Relaxed structures: ZnS

Films of ZnS with (10-10) faces were cut to different thicknesses. Each has the bulk's composition, and bare surfaces. The in-plane lattice was held at the bulk's, and all atoms relaxed.

The (10-10) surface of ZnS (P63mc), 6.7 Å film, relaxed in PBE (VASP):
8
Lattice="3.8463 0 0 0 6.3073 0 0 0 17.4413" pbc="T T F"
S 1.923 3.96 6.322
Zn 1.923 6.071 7.047
Zn 0 3.285 7.431
S 0 0.875 7.664
S 0 4.029 9.777
Zn 0 0.131 10.01
Zn 1.923 2.917 10.394
S 1.923 0.807 11.12

The (10-10) surface of ZnS (P63mc), 10.0 Å film, relaxed in PBE (VASP):
12
Lattice="3.8463 0 0 0 6.3073 0 0 0 20.7723" pbc="T T F"
S 1.923 3.916 6.329
Zn 1.923 6.031 7.021
Zn 0 3.271 7.469
S 0 0.851 7.633
S 0 4.002 9.777
Zn 0 0.062 9.905
Zn 1.923 3.216 10.867
S 1.923 0.849 10.996
S 1.923 4.004 13.139
Zn 1.923 0.117 13.303
Zn 0 2.877 13.752
S 0 0.763 14.443

The (10-10) surface of ZnS (P63mc), 13.3 Å film, relaxed in PBE (VASP):
16
Lattice="3.8463 0 0 0 6.3073 0 0 0 24.1033" pbc="T T F"
S 1.923 3.895 6.34
Zn 1.923 6.013 7.015
Zn 0 3.26 7.488
S 0 0.835 7.623
S 0 3.983 9.79
Zn 0 0.037 9.883
Zn 1.923 3.211 10.902
S 1.923 0.843 10.966
S 1.923 3.996 13.137
Zn 1.923 0.057 13.201
Zn 0 3.19 14.22
S 0 0.829 14.313
S 0 3.989 16.481
Zn 0 0.106 16.615
Zn 1.923 2.86 17.088
S 1.923 0.741 17.763

The (10-10) surface of ZnS (P63mc), 16.7 Å film, relaxed in PBE (VASP):
20
Lattice="3.8463 0 0 0 6.3073 0 0 0 27.4343" pbc="T T F"
S 1.923 3.882 6.336
Zn 1.923 6.002 7.006
Zn 0 3.248 7.485
S 0 0.823 7.614
S 0 3.973 9.789
Zn 0 0.026 9.874
Zn 1.923 3.208 10.909
S 1.923 0.836 10.956
S 1.923 3.983 13.145
Zn 1.923 0.037 13.181
S 0 0.829 14.289
Zn 0 3.191 14.254
Zn 0 0.055 16.525
S 0 3.989 16.478
S 1.923 0.819 17.646
Zn 1.923 3.18 17.56
S 1.923 3.977 19.82
Zn 1.923 0.094 19.949
Zn 0 2.848 20.428
S 0 0.728 21.098
